Tetragonal LaCuAuGaGe from first principles

This crystal was modelled from LaCuAuGe2 (I-4m2) by making a 2 + 2 superlattice of Ge and Ga (001) planes.

r2SCAN: meta-GGA DFT (our DFT code), gave the structure
HSE06: hybrid DFT (our DFT code), relaxed for itself
PBEsol: plane-wave DFT (our DFT code), relaxed for itself
PET-MAD-S 1.6: machine-learned potential, relaxed for itself

Computing times, on virtual CPUs of a shared AMD EPYC server
Method | k-points | One run
r2SCAN (our DFT code) | 8×8×3 | 73 s on 1 CPU
r2SCAN (VASP) | 8×8×3 | not given
PBEsol (our DFT code) | 8×8×3 | 46 s on 1 CPU
HSE06 (our DFT code) | 8×8×3 | 70 s on 8 CPUs
PET-MAD-S 1.6 | n/a | under 1 s on 1 CPU
One run is the wall time to compute the 10-atom cell from scratch, at fixed geometry with those k-points, plus any analysis of its bands, orbitals and charges, which differs between methods.

HSE06 tends to make a metal's bands too wide and its moments too large, so a GGA is often nearer to measurement. The density of states is a broadened average over interpolated bands, and can be 20% or more from the value at the Fermi level itself.

data_LaCuAuGaGe
_symmetry_space_group_name_H-M 'P-4m2'
_symmetry_Int_Tables_number 115
_cell_length_a 4.346
_cell_length_b 4.346
_cell_length_c 10.385
_cell_angle_alpha 90
_cell_angle_beta 90
_cell_angle_gamma 90
loop_
_atom_site_label
_atom_site_fract_x
_atom_site_fract_y
_atom_site_fract_z
Cu1 0.5 0 0.2478
Ga1 0 0 0.3793
Ge1 0.5 0.5 0.1215
La1 0 0 0
La2 0.5 0.5 0.5
Au1 0 0.5 0.2514

At 0 K, PBEsol finds no imaginary vibration at the zone centre.

Property | r2SCAN | HSE06 | PBEsol | PET-MAD-S 1.6
Formation energy (eV/atom) | −0.618 | −0.640 | −0.599 | −0.615
Volume per atom (Å³) | 19.62 | 19.75 | 19.10 | 19.35
Bulk modulus (GPa) | n/a | n/a | 103 | 90
Density of states within 0.4 eV of E_F (states/eV per atom) | 0.38 | 0.32 | 0.40 | n/a
Shear modulus (GPa) | n/a | n/a | 38 | 38
Debye temperature from elasticity (K) | n/a | n/a | 250 | 252

It has no band gap in r2SCAN. It has none in HSE06 either.